Relaxed structures: La2MoO6

In La2MoO6, every La atom was replaced by Sc, Ce or Bi. Each began in the structure of La2MoO6, and the atoms and the lattice relaxed within its symmetry.

La2MoO6 (I-42m), unstable to distortion according to a learned potential, relaxed in PBEsol (VASP):
{"group": "I-42m", "cell": {"a": 4.251, "c": 16.136}, "sites": [["La", "4e", 0, 0, 0.32], ["Mo", "2a", 0, 0, 0], ["O", "4d", 0, 0.5, 0.25], ["O", "8i", 0.2334, 0.2334, 0.9333]]}

La2MoO6 (I-42m), unstable to distortion according to a learned potential, relaxed in rMS-RPBEl (VASP):
{"group": "I-42m", "cell": {"a": 4.327, "c": 16.242}, "sites": [["La", "4e", 0, 0, 0.3195], ["Mo", "2a", 0, 0, 0], ["O", "4d", 0, 0.5, 0.25], ["O", "8i", 0.2296, 0.2296, 0.9333]]}

La2MoO6 (I-42m), unstable to distortion according to a learned potential, relaxed in WC (SIESTA):
{"group": "I-42m", "cell": {"a": 4.248, "c": 16.264}, "sites": [["La", "4e", 0, 0, 0.3205], ["Mo", "2a", 0, 0, 0], ["O", "4d", 0, 0.5, 0.25], ["O", "8i", 0.2348, 0.2348, 0.9337]]}

Sc2MoO6 (I-42m), relaxed in rMS-RPBEl (VASP):
{"group": "I-42m", "cell": {"a": 3.925, "c": 14.731}, "sites": [["Mo", "2a", 0, 0, 0], ["O", "4d", 0, 0.5, 0.25], ["O", "8i", 0.2496, 0.2496, 0.4251], ["Sc", "4e", 0, 0, 0.3114]]}

Sc2MoO6 (I-42m), relaxed in WC (SIESTA):
{"group": "I-42m", "cell": {"a": 3.854, "c": 14.558}, "sites": [["Mo", "2a", 0, 0, 0], ["O", "4d", 0, 0.5, 0.25], ["O", "8i", 0.2441, 0.2441, 0.4244], ["Sc", "4e", 0, 0, 0.3113]]}

Ce2MoO6 (I-42m), spin-polarized, unstable to distortion according to a learned potential, relaxed in rMS-RPBEl (VASP):
{"group": "I-42m", "cell": {"a": 4.258, "c": 16.056}, "sites": [["Ce", "4e", 0, 0, 0.3198], ["Mo", "2a", 0, 0, 0], ["O", "4d", 0, 0.5, 0.25], ["O", "8i", 0.2328, 0.2328, 0.9316]]}

Bi2MoO6 (I-42m), unstable to distortion according to a learned potential, relaxed in PBEsol (VASP):
{"group": "I-42m", "cell": {"a": 4.202, "c": 15.848}, "sites": [["Bi", "4e", 0, 0, 0.3196], ["Mo", "2a", 0, 0, 0], ["O", "4d", 0, 0.5, 0.25], ["O", "8i", 0.236, 0.236, 0.9322]]}

Bi2MoO6 (I-42m), unstable to distortion according to a learned potential, relaxed in rMS-RPBEl (VASP):
{"group": "I-42m", "cell": {"a": 4.266, "c": 15.962}, "sites": [["Bi", "4e", 0, 0, 0.3193], ["Mo", "2a", 0, 0, 0], ["O", "4d", 0, 0.5, 0.25], ["O", "8i", 0.2328, 0.2328, 0.9321]]}
